Relaxed structures: CdZnO2

In CdZnO2, every Cd atom was replaced by Mg, Cu, Ge or Sn. Each began in the structure of CdZnO2, and the atoms and the lattice relaxed within its symmetry.

GeZnO2 (P3m1), unstable to distortion according to a learned potential, relaxed in PBE (VASP):
{"group": "P3m1", "cell": {"a": 3.266, "c": 6.774}, "sites": [["Ge", "1b", "1/3", "2/3", 0.4756], ["O", "1a", 0, 0, 0.3411], ["O", "1b", "1/3", "2/3", 0.9536], ["Zn", "1a", 0, 0, 0.9904]]}

SnZnO2 (P3m1), unstable to distortion according to a learned potential, relaxed in PBE (VASP):
{"group": "P3m1", "cell": {"a": 3.354, "c": 6.757}, "sites": [["O", "1a", 0, 0, 0.3257], ["O", "1b", "1/3", "2/3", 0.9543], ["Sn", "1b", "1/3", "2/3", 0.4866], ["Zn", "1a", 0, 0, 0.994]]}

SnZnO2 (P3m1), held on the lattice of CdZnO2, relaxed in PBE (VASP):
{"group": "P3m1", "cell": {"a": 3.443, "c": 5.702}, "sites": [["O", "1a", 0, 0, 0.3308], ["O", "1b", "1/3", "2/3", 0.9383], ["Sn", "1b", "1/3", "2/3", 0.5081], ["Zn", "1a", 0, 0, 0.9834]]}
